Relaxed structures: Pd2Si

In Pd2Si, every Pd atom was replaced by Ni, Ru or Pt. Each began in the structure of Pd2Si, and the atoms and the lattice relaxed within its symmetry.

Pd2Si (P63/mmc), unstable to distortion according to a learned potential, relaxed in rSCAN (VASP):
{"group": "P6_3/mmc", "cell": {"a": 4.164, "c": 5.653}, "sites": [["Pd", "2a", 0, 0, 0], ["Pd", "2c", "1/3", "2/3", 0.25], ["Si", "2d", "1/3", "2/3", 0.75]]}

Ni2Si (P63/mmc), unstable to distortion according to a learned potential, relaxed in r2SCAN (VASP):
{"group": "P6_3/mmc", "cell": {"a": 3.872, "c": 4.923}, "sites": [["Ni", "2a", 0, 0, 0], ["Ni", "2c", "1/3", "2/3", 0.25], ["Si", "2d", "1/3", "2/3", 0.75]]}

Ru2Si (P63/mmc), unstable to distortion according to a learned potential, relaxed in r2SCAN (VASP):
{"group": "P6_3/mmc", "cell": {"a": 4.152, "c": 5.292}, "sites": [["Ru", "2a", 0, 0, 0], ["Ru", "2c", "1/3", "2/3", 0.25], ["Si", "2d", "1/3", "2/3", 0.75]]}

Pt2Si (P63/mmc), unstable to distortion according to a learned potential, relaxed in r2SCAN (VASP):
{"group": "P6_3/mmc", "cell": {"a": 4.028, "c": 6.413}, "sites": [["Pt", "2a", 0, 0, 0], ["Pt", "2c", "1/3", "2/3", 0.25], ["Si", "2d", "1/3", "2/3", 0.75]]}

Pt2Si (P63/mmc), unstable to distortion according to a learned potential, relaxed in rSCAN (VASP):
{"group": "P6_3/mmc", "cell": {"a": 4.038, "c": 6.368}, "sites": [["Pt", "2a", 0, 0, 0], ["Pt", "2c", "1/3", "2/3", 0.25], ["Si", "2d", "1/3", "2/3", 0.75]]}

Ni2Si (P63/mmc), held on the lattice of Pd2Si, spin-polarized, relaxed in r2SCAN (VASP):
{"group": "P6_3/mmc", "cell": {"a": 4.164, "c": 5.654}, "sites": [["Ni", "2a", 0, 0, 0], ["Ni", "2c", "1/3", "2/3", 0.25], ["Si", "2d", "1/3", "2/3", 0.75]]}

Ni2Si (P63/mmc), held on the lattice of Pd2Si, spin-polarized, relaxed in PBEsol (Quantum ESPRESSO):
{"group": "P6_3/mmc", "cell": {"a": 4.158, "c": 5.551}, "sites": [["Ni", "2a", 0, 0, 0], ["Ni", "2c", "1/3", "2/3", 0.25], ["Si", "2d", "1/3", "2/3", 0.75]]}
